Relaxed structures: MgPbSnS3

In MgPbSnS3, every S atom was replaced by Se or Te. Each began in the structure of MgPbSnS3, and the atoms and the lattice relaxed within its symmetry.

MgPbSnS3 (P3m1), relaxed in LDA (GPAW):
{"group": "P3m1", "cell": {"a": 3.924, "c": 9.764}, "sites": [["Mg", "1b", "1/3", "2/3", 0.3315], ["Pb", "1c", "2/3", "1/3", 0.6577], ["S", "1a", 0, 0, 0.4683], ["S", "1b", "1/3", "2/3", 0.8403], ["S", "1c", "2/3", "1/3", 0.1898], ["Sn", "1a", 0, 0, 0.0124]]}

MgPbSnS3 (P3m1), relaxed in BEEF-vdW (VASP):
{"group": "P3m1", "cell": {"a": 4.04, "c": 10.112}, "sites": [["Mg", "1b", "1/3", "2/3", 0.3319], ["Pb", "1c", "2/3", "1/3", 0.6568], ["S", "1a", 0, 0, 0.467], ["S", "1b", "1/3", "2/3", 0.8391], ["S", "1c", "2/3", "1/3", 0.1921], ["Sn", "1a", 0, 0, 0.0131]]}

MgPbSnS3 (P3m1), relaxed in rSCAN (GPAW):
{"group": "P3m1", "cell": {"a": 3.992, "c": 9.983}, "sites": [["Mg", "1b", "1/3", "2/3", 0.3317], ["Pb", "1c", "2/3", "1/3", 0.6577], ["S", "1a", 0, 0, 0.4683], ["S", "1b", "1/3", "2/3", 0.8398], ["S", "1c", "2/3", "1/3", 0.1899], ["Sn", "1a", 0, 0, 0.0126]]}

MgPbSnS3 (P3m1), relaxed in PBE0 (VASP):
{"group": "P3m1", "cell": {"a": 3.988, "c": 9.961}, "sites": [["Mg", "1b", "1/3", "2/3", 0.3318], ["Pb", "1c", "2/3", "1/3", 0.6573], ["S", "1a", 0, 0, 0.4683], ["S", "1b", "1/3", "2/3", 0.8393], ["S", "1c", "2/3", "1/3", 0.1901], ["Sn", "1a", 0, 0, 0.0132]]}

MgPbSnSe3 (P3m1), relaxed in LDA (GPAW):
{"group": "P3m1", "cell": {"a": 4.089, "c": 10.092}, "sites": [["Mg", "1b", "1/3", "2/3", 0.3316], ["Pb", "1c", "2/3", "1/3", 0.659], ["Se", "1a", 0, 0, 0.4712], ["Se", "1b", "1/3", "2/3", 0.8399], ["Se", "1c", "2/3", "1/3", 0.1875], ["Sn", "1a", 0, 0, 0.0108]]}

MgPbSnTe3 (P3m1), relaxed in BEEF-vdW (VASP):
{"group": "P3m1", "cell": {"a": 4.508, "c": 11.119}, "sites": [["Mg", "1b", "1/3", "2/3", 0.3327], ["Pb", "1c", "2/3", "1/3", 0.661], ["Sn", "1a", 0, 0, 0.0098], ["Te", "1a", 0, 0, 0.4737], ["Te", "1b", "1/3", "2/3", 0.8388], ["Te", "1c", "2/3", "1/3", 0.1839]]}

MgPbSnTe3 (P3m1), relaxed in rSCAN (GPAW):
{"group": "P3m1", "cell": {"a": 4.451, "c": 10.949}, "sites": [["Mg", "1b", "1/3", "2/3", 0.3326], ["Pb", "1c", "2/3", "1/3", 0.662], ["Sn", "1a", 0, 0, 0.0088], ["Te", "1a", 0, 0, 0.4758], ["Te", "1b", "1/3", "2/3", 0.8392], ["Te", "1c", "2/3", "1/3", 0.1816]]}

MgPbSnTe3 (P3m1), relaxed in PBE0 (VASP):
{"group": "P3m1", "cell": {"a": 4.431, "c": 10.922}, "sites": [["Mg", "1b", "1/3", "2/3", 0.3325], ["Pb", "1c", "2/3", "1/3", 0.6615], ["Sn", "1a", 0, 0, 0.0097], ["Te", "1a", 0, 0, 0.4753], ["Te", "1b", "1/3", "2/3", 0.8393], ["Te", "1c", "2/3", "1/3", 0.1818]]}

MgPbSnSe3 (P3m1), held on the lattice of MgPbSnS3, relaxed in r2SCAN (VASP):
{"group": "P3m1", "cell": {"a": 3.991, "c": 9.992}, "sites": [["Mg", "1b", "1/3", "2/3", 0.3312], ["Pb", "1c", "2/3", "1/3", 0.6579], ["Se", "1a", 0, 0, 0.4686], ["Se", "1b", "1/3", "2/3", 0.8409], ["Se", "1c", "2/3", "1/3", 0.1893], ["Sn", "1a", 0, 0, 0.0122]]}

MgPbSnSe3 (P3m1), held on the lattice of MgPbSnS3, relaxed in PBEsol (VASP):
{"group": "P3m1", "cell": {"a": 3.964, "c": 9.867}, "sites": [["Mg", "1b", "1/3", "2/3", 0.331], ["Pb", "1c", "2/3", "1/3", 0.658], ["Se", "1a", 0, 0, 0.469], ["Se", "1b", "1/3", "2/3", 0.841], ["Se", "1c", "2/3", "1/3", 0.1889], ["Sn", "1a", 0, 0, 0.012]]}

MgPbSnSe3 (P3m1), held on the lattice of MgPbSnS3, relaxed in LDA (GPAW):
{"group": "P3m1", "cell": {"a": 3.923, "c": 9.766}, "sites": [["Mg", "1b", "1/3", "2/3", 0.331], ["Pb", "1c", "2/3", "1/3", 0.6579], ["Se", "1a", 0, 0, 0.4688], ["Se", "1b", "1/3", "2/3", 0.8411], ["Se", "1c", "2/3", "1/3", 0.1891], ["Sn", "1a", 0, 0, 0.012]]}
